Relaxed structures: SrCaO2

Biaxial strain was applied to SrCaO2 in the (11-20) plane. Positive strain is tensile. Indices refer to the conventional cell of the ordered crystal (R-3m). On the cubic axes of the simpler crystal in which Ca and Sr aren't told apart, (11-20) is of the type {110}. The atoms and the rest of the lattice relaxed, so that the only stress is the imposed one.

SrCaO2 (R-3m), relaxed in AM05 (SIESTA):
{"group": "R-3m", "cell": {"a": 3.514, "c": 17.252}, "sites": [["Ca", "3b", 0, 0, 0.5], ["O", "6c", 0, 0, 0.2452], ["Sr", "3a", 0, 0, 0]]}

SrCaO2 (R-3m), -1.5% biaxial strain in the (11-20) plane, relaxed in r2SCAN (VASP):
{"group": "C2/m", "cell": {"a": 6.016, "b": 3.561, "c": 6.032, "beta": 109.42}, "sites": [["Ca", "2d", 0, 0.5, 0.5], ["O", "4i", 0.2463, 0, 0.7353], ["Sr", "2a", 0, 0, 0]]}

SrCaO2 (R-3m), -1.5% biaxial strain in the (11-20) plane, relaxed in PBEsol (VASP):
{"group": "C2/m", "cell": {"a": 5.975, "b": 3.538, "c": 5.99, "beta": 109.42}, "sites": [["Ca", "2d", 0, 0.5, 0.5], ["O", "4i", 0.2463, 0, 0.7352], ["Sr", "2a", 0, 0, 0]]}

SrCaO2 (R-3m), -1.5% biaxial strain in the (11-20) plane, relaxed in AM05 (SIESTA):
{"group": "C2/m", "cell": {"a": 5.995, "b": 3.547, "c": 6.007, "beta": 109.43}, "sites": [["Ca", "2d", 0, 0.5, 0.5], ["O", "4i", 0.2464, 0, 0.7353], ["Sr", "2a", 0, 0, 0]]}

SrCaO2 (R-3m), -3% biaxial strain in the (11-20) plane, relaxed in r2SCAN (VASP):
{"group": "C2/m", "cell": {"a": 5.924, "b": 3.599, "c": 5.94, "beta": 109.42}, "sites": [["Ca", "2d", 0, 0.5, 0.5], ["O", "4i", 0.2472, 0, 0.735], ["Sr", "2a", 0, 0, 0]]}

SrCaO2 (R-3m), -3% biaxial strain in the (11-20) plane, relaxed in PBEsol (VASP):
{"group": "C2/m", "cell": {"a": 5.884, "b": 3.576, "c": 5.899, "beta": 109.42}, "sites": [["Ca", "2d", 0, 0.5, 0.5], ["O", "4i", 0.2473, 0, 0.7349], ["Sr", "2a", 0, 0, 0]]}

SrCaO2 (R-3m), -3% biaxial strain in the (11-20) plane, relaxed in AM05 (SIESTA):
{"group": "C2/m", "cell": {"a": 5.904, "b": 3.584, "c": 5.915, "beta": 109.43}, "sites": [["Ca", "2d", 0, 0.5, 0.5], ["O", "4i", 0.2474, 0, 0.735], ["Sr", "2a", 0, 0, 0]]}

SrCaO2 (R-3m), -4.5% biaxial strain in the (11-20) plane, relaxed in r2SCAN (VASP):
{"group": "C2/m", "cell": {"a": 5.832, "b": 3.64, "c": 5.848, "beta": 109.42}, "sites": [["Ca", "2d", 0, 0.5, 0.5], ["O", "4i", 0.248, 0, 0.7348], ["Sr", "2a", 0, 0, 0]]}

SrCaO2 (R-3m), -4.5% biaxial strain in the (11-20) plane, relaxed in PBEsol (VASP):
{"group": "C2/m", "cell": {"a": 5.793, "b": 3.618, "c": 5.807, "beta": 109.42}, "sites": [["Ca", "2d", 0, 0.5, 0.5], ["O", "4i", 0.2481, 0, 0.7347], ["Sr", "2a", 0, 0, 0]]}

SrCaO2 (R-3m), -4.5% biaxial strain in the (11-20) plane, relaxed in AM05 (SIESTA):
{"group": "C2/m", "cell": {"a": 5.813, "b": 3.624, "c": 5.824, "beta": 109.43}, "sites": [["Ca", "2d", 0, 0.5, 0.5], ["O", "4i", 0.2482, 0, 0.7348], ["Sr", "2a", 0, 0, 0]]}

SrCaO2 (R-3m), -4.5% biaxial strain in the (11-20) plane, other dimensions held, relaxed in r2SCAN (VASP):
{"group": "C2/m", "cell": {"a": 5.832, "b": 3.526, "c": 5.848, "beta": 109.42}, "sites": [["Ca", "2d", 0, 0.5, 0.5], ["O", "4i", 0.2464, 0, 0.7341], ["Sr", "2a", 0, 0, 0]]}

SrCaO2 (R-3m), -4.5% biaxial strain in the (11-20) plane, other dimensions held, relaxed in PBEsol (VASP):
{"group": "C2/m", "cell": {"a": 5.793, "b": 3.502, "c": 5.807, "beta": 109.42}, "sites": [["Ca", "2d", 0, 0.5, 0.5], ["O", "4i", 0.2464, 0, 0.7339], ["Sr", "2a", 0, 0, 0]]}

SrCaO2 (R-3m), -4.5% biaxial strain in the (11-20) plane, other dimensions held, relaxed in AM05 (SIESTA):
{"group": "C2/m", "cell": {"a": 5.813, "b": 3.514, "c": 5.824, "beta": 109.43}, "sites": [["Ca", "2d", 0, 0.5, 0.5], ["O", "4i", 0.2465, 0, 0.734], ["Sr", "2a", 0, 0, 0]]}
